Relaxed structures: Au7In6Sn2

In Au7In6Sn2, one In atom in 12 (11-fold site) was replaced by Zn, Ga or Ge. All runs used one cell of 30 atoms, in which the atoms and the lattice relaxed.

Au7In6Sn2 (R3), relaxed in r2SCAN:
{"group": "R3", "cell": {"a": 7.806, "c": 20.052}, "sites": [["Au", "3a", 0, 0, 0.9282], ["Au", "9b", 0.0112, 0.6898, 0.4007], ["Au", "9b", 0.0209, 0.3411, 0.6696], ["In", "3a", 0, 0, 0.081], ["In", "3a", 0, 0, 0.4622], ["In", "3a", 0, 0, 0.7802], ["In", "9b", 0.0299, 0.6877, 0.8757], ["Sn", "3a", 0, 0, 0.2957], ["Sn", "3a", 0, 0, 0.6149]]}

Au7In6Sn2 (R3), relaxed in PBEsol:
{"group": "R3", "cell": {"a": 7.801, "c": 19.437}, "sites": [["Au", "3a", 0, 0, 0.931], ["Au", "9b", 0.0099, 0.6551, 0.0637], ["Au", "9b", 0.0213, 0.3441, 0.6693], ["In", "3a", 0, 0, 0.0887], ["In", "3a", 0, 0, 0.4596], ["In", "3a", 0, 0, 0.7804], ["In", "9b", 0.0245, 0.6866, 0.8769], ["Sn", "3a", 0, 0, 0.2944], ["Sn", "3a", 0, 0, 0.6164]]}

Au7In6Sn2 (R3), relaxed in HSE06:
{"group": "R3", "cell": {"a": 7.97, "c": 19.128}, "sites": [["Au", "3a", 0, 0, 0.0651], ["Au", "9b", 0.001, 0.324, 0.9964], ["Au", "9b", 0.0119, 0.6768, 0.2692], ["In", "3a", 0, 0, 0.2189], ["In", "3a", 0, 0, 0.5496], ["In", "3a", 0, 0, 0.9085], ["In", "9b", 0.0153, 0.6725, 0.7864], ["Sn", "3a", 0, 0, 0.3836], ["Sn", "3a", 0, 0, 0.7184]]}

Zn substituting for In (11-fold site) in Au7In6Sn2 (R3), 1 in 12, relaxed in r2SCAN:
30
Lattice="3.9277 6.803 0 3.9277 -6.803 0 0 -4.5353 -12.9114" pbc="T T T"
Sn 3.928 -2.268 -12.197
Sn 3.928 -6.803 -11.552
Au 3.928 2.268 -11.622
In 5.33 -4.342 -10.534
In 1.43 -2.445 -10.534
In 5.022 -0.016 -10.534
Zn 3.928 2.268 -8.967
In 3.928 -6.803 -8.375
In 3.928 -2.268 -8.153
Au 5.506 -4.543 -7.77
Au 1.168 -2.497 -7.77
Au 5.109 0.236 -7.77
Au 2.861 -4.575 -6.517
Au 6.459 -2.038 -6.517
Au 2.463 -0.19 -6.517
Sn 3.928 2.268 -5.982
Au 3.928 -2.268 -5.173
Sn 3.928 -6.803 -5.04
In 5.278 -4.364 -4.146
In 1.437 -2.389 -4.146
In 5.068 -0.05 -4.146
In 3.928 2.268 -2.57
In 3.928 -2.268 -1.995
In 3.928 -6.803 -1.763
Au 5.406 -4.515 -1.274
Au 1.242 -2.424 -1.274
Au 5.135 0.136 -1.274
Au 2.8 -4.527 -0.064
Au 6.449 -2.115 -0.064
Au 2.535 -0.161 -0.064

Zn substituting for In (11-fold site) in Au7In6Sn2 (R3), 1 in 12, relaxed in PBEsol:
30
Lattice="3.9258 6.7996 0 3.9258 -6.7996 0 0 -4.5331 -12.5491" pbc="T T T"
Sn 3.926 -2.267 -11.789
Sn 3.926 -6.8 -11.29
Au 3.926 2.267 -11.348
In 5.355 -4.379 -10.254
In 1.382 -2.448 -10.254
In 5.04 0.028 -10.254
Zn 3.926 2.267 -8.687
In 3.926 -6.8 -8.173
In 3.926 -2.267 -8.042
Au 5.486 -4.533 -7.49
Au 1.183 -2.484 -7.49
Au 5.108 0.218 -7.49
Au 2.846 -4.566 -6.338
Au 6.457 -2.052 -6.338
Au 2.474 -0.182 -6.338
Sn 3.926 2.267 -5.771
Au 3.926 -2.267 -5.075
Sn 3.926 -6.8 -4.942
In 5.272 -4.363 -4.047
In 1.437 -2.384 -4.047
In 5.068 -0.053 -4.047
In 3.926 2.267 -2.442
In 3.926 -2.267 -1.983
In 3.926 -6.8 -1.767
Au 5.381 -4.51 -1.186
Au 1.255 -2.405 -1.186
Au 5.141 0.115 -1.186
Au 2.767 -4.532 -0.053
Au 6.467 -2.137 -0.053
Au 2.543 -0.13 -0.053

Zn substituting for In (11-fold site) in Au7In6Sn2 (R3), 1 in 12, relaxed in HSE06:
30
Lattice="4.0024 6.9324 0 4.0024 -6.9324 0 0 -4.6216 -12.3811" pbc="T T T"
Sn 4.002 -2.311 -11.622
Au 4.002 2.311 -11.217
Sn 4.002 -6.932 -11.052
In 5.464 -4.486 -10.167
In 1.388 -2.489 -10.167
In 5.155 0.042 -10.167
Zn 4.002 2.311 -8.587
In 4.002 -6.932 -7.975
In 4.002 -2.311 -7.978
Au 5.58 -4.59 -7.378
Au 1.24 -2.537 -7.378
Au 5.187 0.195 -7.378
Au 2.9 -4.69 -6.212
Au 6.614 -2.076 -6.212
Au 2.493 -0.167 -6.212
Sn 4.002 2.311 -5.733
Au 4.002 -2.311 -5.026
Sn 4.002 -6.932 -4.74
In 5.378 -4.427 -4.045
In 1.482 -2.443 -4.045
In 5.148 -0.061 -4.045
In 4.002 2.311 -2.434
In 4.002 -2.311 -1.91
In 4.002 -6.932 -1.712
Au 5.5 -4.603 -1.183
Au 1.269 -2.462 -1.183
Au 5.238 0.132 -1.183
Au 2.833 -4.608 -0.069
Au 6.576 -2.175 -0.069
Au 2.598 -0.15 -0.069

Ga substituting for In (11-fold site) in Au7In6Sn2 (R3), 1 in 12, relaxed in r2SCAN:
30
Lattice="3.9075 6.768 0 3.9075 -6.768 0 0 -4.512 -13.1138" pbc="T T T"
Sn 3.908 -2.256 -12.569
Au 3.908 2.256 -11.718
Sn 3.908 -6.768 -11.629
In 5.245 -4.244 -10.712
In 1.517 -2.421 -10.712
In 4.96 -0.103 -10.712
Ga 3.908 2.256 -9.063
In 3.908 -6.768 -8.493
In 3.908 -2.256 -8.425
Au 5.477 -4.495 -7.914
Au 1.184 -2.496 -7.914
Au 5.061 0.223 -7.914
Au 2.823 -4.59 -6.669
Au 6.471 -2.029 -6.669
Au 2.429 -0.15 -6.669
Sn 3.908 2.256 -5.948
Au 3.908 -2.256 -5.49
Sn 3.908 -6.768 -5.144
In 5.092 -4.263 -4.126
In 1.577 -2.279 -4.126
In 5.053 -0.226 -4.126
In 3.908 2.256 -2.784
In 3.908 -2.256 -1.756
In 3.908 -6.768 -1.737
Au 5.453 -4.517 -1.313
Au 1.177 -2.464 -1.313
Au 5.093 0.213 -1.313
Au 2.846 -4.511 -0.026
Au 6.391 -2.048 -0.026
Au 2.485 -0.21 -0.026

Ga substituting for In (11-fold site) in Au7In6Sn2 (R3), 1 in 12, relaxed in PBEsol:
30
Lattice="3.9113 6.7746 0 3.9113 -6.7746 0 0 -4.5164 -12.7077" pbc="T T T"
Sn 3.911 -2.258 -12.064
Sn 3.911 -6.775 -11.407
Au 3.911 2.258 -11.435
In 5.28 -4.314 -10.395
In 1.447 -2.416 -10.395
In 5.007 -0.045 -10.395
Ga 3.911 2.258 -8.765
In 3.911 -6.775 -8.284
In 3.911 -2.258 -8.148
Au 5.475 -4.519 -7.609
Au 1.171 -2.482 -7.609
Au 5.088 0.226 -7.609
Au 2.835 -4.555 -6.436
Au 6.439 -2.042 -6.436
Au 2.46 -0.177 -6.436
Sn 3.911 2.258 -5.745
Au 3.911 -2.258 -5.205
Sn 3.911 -6.775 -5.028
In 5.189 -4.331 -4.057
In 1.478 -2.328 -4.057
In 5.067 -0.116 -4.057
In 3.911 2.258 -2.545
In 3.911 -2.258 -1.939
In 3.911 -6.775 -1.753
Au 5.396 -4.498 -1.207
Au 1.229 -2.424 -1.207
Au 5.109 0.147 -1.207
Au 2.797 -4.521 -0.043
Au 6.428 -2.092 -0.043
Au 2.509 -0.162 -0.043

Ga substituting for In (11-fold site) in Au7In6Sn2 (R3), 1 in 12, relaxed in HSE06:
30
Lattice="3.9807 6.8947 0 3.9807 -6.8947 0 0 -4.5965 -12.5935" pbc="T T T"
Sn 3.981 -2.298 -11.984
Au 3.981 2.298 -11.357
Sn 3.981 -6.895 -11.168
In 5.386 -4.4 -10.349
In 1.458 -2.464 -10.349
In 5.099 -0.03 -10.349
Ga 3.981 2.298 -8.701
In 3.981 -2.298 -8.176
In 3.981 -6.895 -8.09
Au 5.57 -4.557 -7.536
Au 1.23 -2.545 -7.536
Au 5.142 0.207 -7.536
Au 2.886 -4.689 -6.35
Au 6.598 -2.051 -6.35
Au 2.457 -0.155 -6.35
Sn 3.981 2.298 -5.732
Au 3.981 -2.298 -5.265
Sn 3.981 -6.895 -4.822
In 5.263 -4.35 -4.062
In 1.562 -2.383 -4.062
In 5.117 -0.161 -4.062
In 3.981 2.298 -2.573
In 3.981 -2.298 -1.801
In 3.981 -6.895 -1.706
Au 5.512 -4.591 -1.209
Au 1.23 -2.478 -1.209
Au 5.201 0.174 -1.209
Au 2.863 -4.582 -0.039
Au 6.517 -2.125 -0.039
Au 2.562 -0.188 -0.039

Ge substituting for In (11-fold site) in Au7In6Sn2 (R3), 1 in 12, relaxed in r2SCAN:
30
Lattice="3.9117 6.7753 0 3.9117 -6.7753 0 0 -4.5168 -13.113" pbc="T T T"
Sn 3.912 -2.258 -12.56
Au 3.912 2.258 -11.768
Sn 3.912 -6.775 -11.642
In 5.252 -4.257 -10.726
In 1.511 -2.42 -10.726
In 4.972 -0.098 -10.726
Ge 3.912 2.258 -9.06
In 3.912 -6.775 -8.478
In 3.912 -2.258 -8.401
Au 5.487 -4.505 -7.915
Au 1.178 -2.499 -7.915
Au 5.07 0.229 -7.915
Au 2.852 -4.595 -6.658
Au 6.464 -2.008 -6.658
Au 2.418 -0.173 -6.658
Sn 3.912 2.258 -5.912
Au 3.912 -2.258 -5.461
Sn 3.912 -6.775 -5.103
In 5.115 -4.273 -4.129
In 1.565 -2.294 -4.129
In 5.054 -0.209 -4.129
In 3.912 2.258 -2.76
In 3.912 -2.258 -1.785
In 3.912 -6.775 -1.742
Au 5.454 -4.521 -1.313
Au 1.181 -2.463 -1.313
Au 5.1 0.209 -1.313
Au 2.847 -4.508 -0.044
Au 6.392 -2.056 -0.044
Au 2.496 -0.212 -0.044

Ge substituting for In (11-fold site) in Au7In6Sn2 (R3), 1 in 12, relaxed in PBEsol:
30
Lattice="3.905 6.7636 0 3.905 -6.7636 0 0 -4.5091 -12.7798" pbc="T T T"
Sn 3.905 -2.255 -12.199
Au 3.905 2.255 -11.524
Sn 3.905 -6.764 -11.411
In 5.268 -4.281 -10.468
In 1.468 -2.422 -10.468
In 4.979 -0.061 -10.468
Ge 3.905 2.255 -8.79
In 3.905 -6.764 -8.293
In 3.905 -2.255 -8.257
Au 5.461 -4.494 -7.655
Au 1.187 -2.482 -7.655
Au 5.067 0.213 -7.655
Au 2.835 -4.579 -6.473
Au 6.453 -2.019 -6.473
Au 2.427 -0.166 -6.473
Sn 3.905 2.255 -5.739
Au 3.905 -2.255 -5.342
Sn 3.905 -6.764 -5.005
In 5.135 -4.274 -4.056
In 1.541 -2.31 -4.056
In 5.039 -0.18 -4.056
In 3.905 2.255 -2.614
In 3.905 -6.764 -1.76
In 3.905 -2.255 -1.847
Au 5.413 -4.508 -1.224
Au 1.199 -2.434 -1.224
Au 5.102 0.178 -1.224
Au 2.816 -4.499 -0.039
Au 6.393 -2.075 -0.039
Au 2.506 -0.189 -0.039

Ge substituting for In (11-fold site) in Au7In6Sn2 (R3), 1 in 12, relaxed in HSE06:
30
Lattice="3.9662 6.8696 0 3.9662 -6.8696 0 0 -4.5797 -12.7255" pbc="T T T"
Sn 3.966 -2.29 -12.126
Au 3.966 2.29 -11.516
Sn 3.966 -6.87 -11.297
In 5.369 -4.375 -10.456
In 1.459 -2.462 -10.456
In 5.071 -0.033 -10.456
Ge 3.966 2.29 -8.769
In 3.966 -6.87 -8.184
In 3.966 -2.29 -8.232
Au 5.549 -4.549 -7.627
Au 1.219 -2.531 -7.627
Au 5.131 0.21 -7.627
Au 2.889 -4.668 -6.419
Au 6.565 -2.034 -6.419
Au 2.445 -0.168 -6.419
Sn 3.966 2.29 -5.736
Au 3.966 -2.29 -5.319
Sn 3.966 -6.87 -4.887
In 5.227 -4.331 -4.077
In 1.568 -2.362 -4.077
In 5.103 -0.177 -4.077
In 3.966 2.29 -2.606
In 3.966 -6.87 -1.752
In 3.966 -2.29 -1.806
Au 5.496 -4.581 -1.229
Au 1.217 -2.469 -1.229
Au 5.186 0.181 -1.229
Au 2.855 -4.559 -0.048
Au 6.487 -2.118 -0.048
Au 2.557 -0.193 -0.048
